Orthorhombic La2Ni8SiGe from first principles

This crystal was built from LaNi4Si (Cmmm) by replacing 50% of the Si by Ge in an ordered pattern.

Method
We optimised the atoms and lattice with plane-wave r2SCAN in our DFT code, keeping the symmetry. For comparison we relaxed it with the hybrid HSE06 (our DFT code), PBEsol (our DFT code) and the machine-learned potential PET-OMat-S.

Computing times, on virtual CPUs of a shared AMD EPYC server
Method | k-points | One run
r2SCAN (our DFT code) | 7×7×7 | 2.7 min on 1 CPU
PBEsol (our DFT code) | 7×7×7 | 93 s on 1 CPU
r2SCAN+rVV10 (our DFT code) | 7×7×7 | 1.7 min on 1 CPU
HSE06 (our DFT code) | 7×7×7 | 3.3 min on 12 CPUs
PET-OMat-S | n/a | under 1 s on 1 CPU
One run is the wall time to compute the 12-atom cell from scratch, at fixed geometry with those k-points, plus any analysis of its bands, orbitals and charges, which differs between methods.

The properties listed below are for a state with no moment on Ni. HSE06 tends to make a metal's bands too wide and its moments too large, so a GGA is often nearer to measurement. The density of states is a broadened average over interpolated bands, and can be 20% or more from the value at the Fermi level itself.

Structure
The crystal is orthorhombic (Immm). Its primitive cell in extended XYZ format, in Å:
12
Lattice="5.1926 0 0 -2.5963 -4.1558 -3.9868 2.5963 4.1558 -3.9868" pbc="T T T"
Ge 2.596 0 -5.98
Si 2.596 0 -1.993
Ni 3.894 -2.033 -1.993
Ni 1.299 2.033 -1.993
Ni 3.894 2.033 -1.993
Ni 1.299 -2.033 -1.993
Ni 5.193 2.816 -4.003
Ni 2.596 -1.34 -3.971
Ni 0 -2.816 -4.003
Ni 2.596 1.34 -3.971
La 0 0 -0.003
La 0 0 -3.984

Properties
Property | r2SCAN | HSE06 | PBEsol | PET-OMat-S
Formation energy (eV/atom) | −0.462 | −0.481 | −0.518 | −0.501
Volume per atom (Å³) | 14.34 | 14.32 | 14.06 | 14.58
Bulk modulus (GPa) | n/a | n/a | 151 | 133
Density of states within 0.4 eV of E_F (states/eV per atom) | 0.60 | 0.41 | 0.63 | n/a
Shear modulus (GPa) | n/a | n/a | 58 | 53
Debye temperature from elasticity (K) | n/a | n/a | 366 | 350

It has no band gap in r2SCAN. It has none in HSE06 either. PBEsol in the program GPAW has no result, as it didn't converge within the allowed steps.

Stability
At 0 K, r2SCAN finds no imaginary vibration at the zone centre.